Relaxed structures: ScAlO3

A uniaxial stress strained ScAlO3 along [11-20]. Positive strain is tensile. Indices refer to the conventional cell of the ordered crystal (R3m). The atoms and the rest of the lattice relaxed, so that the only stress is the imposed one.

ScAlO3 (R3m), relaxed in rev-vdW-DF2 (CP2K):
{"group": "R3m", "cell": {"a": 3.221, "c": 17.57}, "sites": [["Al", "3a", 0, 0, 0.693], ["O", "3a", 0, 0, 0.0315], ["O", "3a", 0, 0, 0.5864], ["O", "3a", 0, 0, 0.8022], ["Sc", "3a", 0, 0, 0.1899]]}

ScAlO3 (R3m), -2% uniaxial strain along [11-20], relaxed in PBEsol (VASP):
{"group": "Cm", "cell": {"a": 5.591, "b": 3.142, "c": 6.152, "beta": 107.82}, "sites": [["Al", "2a", 0.192, 0.5, 0.0795], ["O", "2a", 0.0267, 0, 0.0933], ["O", "2a", 0.0882, 0.5, 0.7599], ["O", "2a", 0.305, 0.5, 0.4056], ["Sc", "2a", 0.1911, 0, 0.5707]]}

ScAlO3 (R3m), -2% uniaxial strain along [11-20], relaxed in rev-vdW-DF2 (CP2K):
{"group": "Cm", "cell": {"a": 5.615, "b": 3.157, "c": 6.188, "beta": 107.78}, "sites": [["Al", "2a", 0.1917, 0.5, 0.0792], ["O", "2a", 0.0266, 0, 0.093], ["O", "2a", 0.0884, 0.5, 0.76], ["O", "2a", 0.3049, 0.5, 0.4057], ["Sc", "2a", 0.1914, 0, 0.5711]]}

ScAlO3 (R3m), -1% uniaxial strain along [11-20], relaxed in PBEsol (VASP):
{"group": "Cm", "cell": {"a": 5.572, "b": 3.174, "c": 6.131, "beta": 107.73}, "sites": [["Al", "2a", 0.1925, 0.5, 0.0795], ["O", "2a", 0.0291, 0, 0.094], ["O", "2a", 0.0874, 0.5, 0.7595], ["O", "2a", 0.3036, 0.5, 0.406], ["Sc", "2a", 0.1904, 0, 0.57]]}

ScAlO3 (R3m), -1% uniaxial strain along [11-20], relaxed in rev-vdW-DF2 (CP2K):
{"group": "Cm", "cell": {"a": 5.596, "b": 3.189, "c": 6.167, "beta": 107.7}, "sites": [["Al", "2a", 0.1924, 0.5, 0.0792], ["O", "2a", 0.0291, 0, 0.0936], ["O", "2a", 0.0875, 0.5, 0.7596], ["O", "2a", 0.3034, 0.5, 0.4061], ["Sc", "2a", 0.1906, 0, 0.5705]]}

ScAlO3 (R3m), +1% uniaxial strain along [11-20], relaxed in PBEsol (VASP):
{"group": "Cm", "cell": {"a": 5.534, "b": 3.238, "c": 6.085, "beta": 107.55}, "sites": [["Al", "2a", 0.1938, 0.5, 0.0795], ["O", "2a", 0.0342, 0, 0.0956], ["O", "2a", 0.0853, 0.5, 0.7588], ["O", "2a", 0.3006, 0.5, 0.4067], ["Sc", "2a", 0.189, 0, 0.5684]]}

ScAlO3 (R3m), +1% uniaxial strain along [11-20], relaxed in rev-vdW-DF2 (CP2K):
{"group": "Cm", "cell": {"a": 5.562, "b": 3.254, "c": 6.121, "beta": 107.55}, "sites": [["Al", "2a", 0.1937, 0.5, 0.0791], ["O", "2a", 0.0339, 0, 0.0954], ["O", "2a", 0.0855, 0.5, 0.7588], ["O", "2a", 0.3007, 0.5, 0.4068], ["Sc", "2a", 0.1892, 0, 0.5689]]}

ScAlO3 (R3m), +2% uniaxial strain along [11-20], relaxed in PBEsol (VASP):
{"group": "Cm", "cell": {"a": 5.515, "b": 3.27, "c": 6.062, "beta": 107.47}, "sites": [["Al", "2a", 0.1946, 0.5, 0.0794], ["O", "2a", 0.0368, 0, 0.0965], ["O", "2a", 0.0842, 0.5, 0.7585], ["O", "2a", 0.2991, 0.5, 0.4071], ["Sc", "2a", 0.1883, 0, 0.5674]]}

ScAlO3 (R3m), +2% uniaxial strain along [11-20], relaxed in rev-vdW-DF2 (CP2K):
{"group": "Cm", "cell": {"a": 5.545, "b": 3.286, "c": 6.097, "beta": 107.49}, "sites": [["Al", "2a", 0.1943, 0.5, 0.0791], ["O", "2a", 0.0362, 0, 0.0964], ["O", "2a", 0.0845, 0.5, 0.7585], ["O", "2a", 0.2994, 0.5, 0.4072], ["Sc", "2a", 0.1886, 0, 0.5678]]}

ScAlO3 (R3m), +2% uniaxial strain along [11-20], other dimensions held, relaxed in PBEsol (VASP):
{"group": "Cm", "cell": {"a": 5.553, "b": 3.27, "c": 6.111, "beta": 107.63}, "sites": [["Al", "2a", 0.1941, 0.5, 0.0794], ["O", "2a", 0.0353, 0, 0.0961], ["O", "2a", 0.0848, 0.5, 0.7587], ["O", "2a", 0.2999, 0.5, 0.4071], ["Sc", "2a", 0.1889, 0, 0.5678]]}

ScAlO3 (R3m), +2% uniaxial strain along [11-20], other dimensions held, relaxed in rev-vdW-DF2 (CP2K):
{"group": "Cm", "cell": {"a": 5.58, "b": 3.286, "c": 6.144, "beta": 107.62}, "sites": [["Al", "2a", 0.1939, 0.5, 0.079], ["O", "2a", 0.035, 0, 0.096], ["O", "2a", 0.085, 0.5, 0.7587], ["O", "2a", 0.3, 0.5, 0.4072], ["Sc", "2a", 0.189, 0, 0.5682]]}
